PbZn2Se3 (Immm)

PbZn2Se3 was modelled from MgCd2Te3 (Immm; itself made from CdTe by substitution) by replacing Te by Se, then replacing Cd by Zn, then replacing Mg by Hg, then replacing Hg by Pb.

We optimised the atoms and lattice with plane-wave PBEsol in GPAW, keeping the symmetry. For comparison we relaxed it with the machine-learned potential MACE-MPA-0.

Computing times, on virtual CPUs of a shared server
Method | k-points | One run
PBEsol (GPAW) | 9×9×9 | 4.1 min on 6 CPUs
MACE-MPA-0 | n/a | under 1 s on 1 CPU
One run is the wall time to compute the 6-atom cell from scratch, at fixed geometry with those k-points, plus any analysis of its bands, orbitals and charges, which differs between methods.

A machine-learned potential finds that this structure, once disturbed, distorts and gains at least 189 meV per atom. The density of states is a broadened average over interpolated bands, and can be 20% or more from the value at the Fermi level itself.

Method | Formation energy (eV/atom) | Volume per atom (Å³) | Density of states at E_F (states/eV per atom)
PBEsol | −0.387 | 21.67 | 0.16
MACE-MPA-0 | −0.403 | 22.91 | n/a

It has no band gap in PBEsol.

At 0 K, MACE-MPA-0 finds it unstable, with imaginary vibration at the zone centre (down to 114i cm⁻¹).

The crystal is orthorhombic (Immm). Its primitive cell in JSON:
{"lattice_angstrom": [[-3.8495, 0.0, 0.0], [0.0, 5.778, 0.0], [1.9247, -2.889, -5.8464]], "species": ["Pb", "Zn", "Zn", "Se", "Se", "Se"], "fractional": [[0.0, 0.0, 0.0], [0.3344, 0.3344, 0.6687], [0.6656, 0.6656, 0.3313], [0.3093, 0.8093, 0.6186], [0.6907, 0.1907, 0.3814], [0.0, 0.5, 0.0]]}